Relaxed structures: Ba6NiAu

Shear strain was applied to Ba6NiAu between [1-100] and [0001]. The strain is the decrease of the right angle between them, in hundredths of a radian. Indices refer to the conventional cell of the ordered crystal (P-31c). Only the atoms relaxed in the strained cells.

Ba6NiAu (P-31c), +0.75% shear strain between [1-100] and [0001], relaxed in r2SCAN:
{"group": "P-1", "cell": {"a": 7.894, "b": 7.894, "c": 15.123, "alpha": 90.37, "beta": 90.0, "gamma": 120.0}, "sites": [["Au", "2i", 0.3333, 0.6667, 0.75], ["Ba", "2i", 0.0069, 0.6843, 0.621], ["Ba", "2i", 0.0071, 0.3225, 0.8787], ["Ba", "2i", 0.3165, 0.9941, 0.879], ["Ba", "2i", 0.3169, 0.3221, 0.6213], ["Ba", "2i", 0.322, 0.3167, 0.1217], ["Ba", "2i", 0.3222, 0.0062, 0.3783], ["Ni", "1a", 0, 0, 0], ["Ni", "1b", 0, 0, 0.5]]}

Ba6NiAu (P-31c), +0.75% shear strain between [1-100] and [0001], relaxed in PBEsol:
{"group": "P-1", "cell": {"a": 7.68, "b": 7.68, "c": 14.696, "alpha": 90.37, "beta": 90.0, "gamma": 120.0}, "sites": [["Au", "2i", 0.3333, 0.6667, 0.75], ["Ba", "2i", 0.0028, 0.681, 0.621], ["Ba", "2i", 0.003, 0.3218, 0.8786], ["Ba", "2i", 0.3199, 0.9982, 0.879], ["Ba", "2i", 0.3205, 0.3216, 0.6214], ["Ba", "2i", 0.3215, 0.3202, 0.1218], ["Ba", "2i", 0.3216, 0.0022, 0.3782], ["Ni", "1a", 0, 0, 0], ["Ni", "1b", 0, 0, 0.5]]}

Ba6NiAu (P-31c), +0.75% shear strain between [1-100] and [0001], relaxed in HSE06:
{"group": "P-1", "cell": {"a": 7.955, "b": 7.955, "c": 15.189, "alpha": 90.37, "beta": 90.0, "gamma": 120.0}, "sites": [["Au", "2i", 0.3332, 0.6667, 0.75], ["Ba", "2i", 0.0069, 0.685, 0.6209], ["Ba", "2i", 0.0071, 0.322, 0.8788], ["Ba", "2i", 0.3158, 0.9938, 0.8791], ["Ba", "2i", 0.3163, 0.3219, 0.6212], ["Ba", "2i", 0.3218, 0.3161, 0.1216], ["Ba", "2i", 0.3219, 0.0064, 0.3785], ["Ni", "1a", 0, 0, 0], ["Ni", "1b", 0, 0, 0.5]]}

Ba6NiAu (P-31c), +1.5% shear strain between [1-100] and [0001], relaxed in r2SCAN:
{"group": "P-1", "cell": {"a": 7.894, "b": 7.895, "c": 15.124, "alpha": 90.74, "beta": 90.0, "gamma": 120.0}, "sites": [["Au", "2i", 0.3334, 0.6668, 0.75], ["Ba", "2i", 0.0076, 0.6849, 0.6207], ["Ba", "2i", 0.0081, 0.3227, 0.8787], ["Ba", "2i", 0.3168, 0.9943, 0.8794], ["Ba", "2i", 0.3177, 0.3221, 0.6213], ["Ba", "2i", 0.3217, 0.3172, 0.1221], ["Ba", "2i", 0.3221, 0.0063, 0.378], ["Ni", "1a", 0, 0, 0], ["Ni", "1b", 0, 0, 0.5]]}

Ba6NiAu (P-31c), +1.5% shear strain between [1-100] and [0001], relaxed in PBEsol:
{"group": "P-1", "cell": {"a": 7.68, "b": 7.681, "c": 14.696, "alpha": 90.74, "beta": 90.0, "gamma": 120.0}, "sites": [["Au", "2i", 0.3332, 0.6668, 0.75], ["Ba", "2i", 0.0035, 0.6816, 0.6207], ["Ba", "2i", 0.0041, 0.3219, 0.8786], ["Ba", "2i", 0.3203, 0.9985, 0.8794], ["Ba", "2i", 0.3212, 0.3207, 0.1222], ["Ba", "2i", 0.3213, 0.3215, 0.6214], ["Ba", "2i", 0.3215, 0.0023, 0.3779], ["Ni", "1a", 0, 0, 0], ["Ni", "1b", 0, 0, 0.5]]}

Ba6NiAu (P-31c), +1.5% shear strain between [1-100] and [0001], relaxed in HSE06:
{"group": "P-1", "cell": {"a": 7.955, "b": 7.955, "c": 15.189, "alpha": 90.74, "beta": 90.0, "gamma": 120.0}, "sites": [["Au", "2i", 0.3331, 0.6667, 0.75], ["Ba", "2i", 0.0076, 0.6855, 0.6206], ["Ba", "2i", 0.0079, 0.3221, 0.8788], ["Ba", "2i", 0.316, 0.9941, 0.8794], ["Ba", "2i", 0.317, 0.3218, 0.6212], ["Ba", "2i", 0.3217, 0.3166, 0.1219], ["Ba", "2i", 0.3219, 0.0065, 0.3782], ["Ni", "1a", 0, 0, 0], ["Ni", "1b", 0, 0, 0.5]]}

Ba6NiAu (P-31c), +2.25% shear strain between [1-100] and [0001], relaxed in r2SCAN:
{"group": "P-1", "cell": {"a": 7.894, "b": 7.895, "c": 15.124, "alpha": 91.12, "beta": 90.0, "gamma": 120.0}, "sites": [["Au", "2i", 0.3335, 0.6669, 0.75], ["Ba", "2i", 0.0084, 0.6856, 0.6204], ["Ba", "2i", 0.0091, 0.3228, 0.8787], ["Ba", "2i", 0.3172, 0.9946, 0.8798], ["Ba", "2i", 0.3185, 0.322, 0.6212], ["Ba", "2i", 0.3214, 0.3177, 0.1225], ["Ba", "2i", 0.3219, 0.0063, 0.3776], ["Ni", "1a", 0, 0, 0], ["Ni", "1b", 0, 0, 0.5]]}

Ba6NiAu (P-31c), +2.25% shear strain between [1-100] and [0001], relaxed in PBEsol:
{"group": "P-1", "cell": {"a": 7.68, "b": 7.681, "c": 14.697, "alpha": 91.12, "beta": 90.0, "gamma": 120.0}, "sites": [["Au", "2i", 0.3332, 0.6669, 0.75], ["Ba", "2i", 0.0042, 0.6823, 0.6204], ["Ba", "2i", 0.0052, 0.3221, 0.8787], ["Ba", "2i", 0.3207, 0.999, 0.8798], ["Ba", "2i", 0.3209, 0.3212, 0.1226], ["Ba", "2i", 0.3214, 0.0024, 0.3775], ["Ba", "2i", 0.3221, 0.3215, 0.6213], ["Ni", "1a", 0, 0, 0], ["Ni", "1b", 0, 0, 0.5]]}

Ba6NiAu (P-31c), +2.25% shear strain between [1-100] and [0001], relaxed in HSE06:
{"group": "P-1", "cell": {"a": 7.955, "b": 7.956, "c": 15.19, "alpha": 91.12, "beta": 90.0, "gamma": 120.0}, "sites": [["Au", "2i", 0.3331, 0.6668, 0.75], ["Ba", "2i", 0.0081, 0.6862, 0.6203], ["Ba", "2i", 0.0088, 0.3223, 0.8789], ["Ba", "2i", 0.3163, 0.9943, 0.8798], ["Ba", "2i", 0.3176, 0.3218, 0.6212], ["Ba", "2i", 0.3215, 0.3171, 0.1223], ["Ba", "2i", 0.3219, 0.0065, 0.3779], ["Ni", "1a", 0, 0, 0], ["Ni", "1b", 0, 0, 0.5]]}
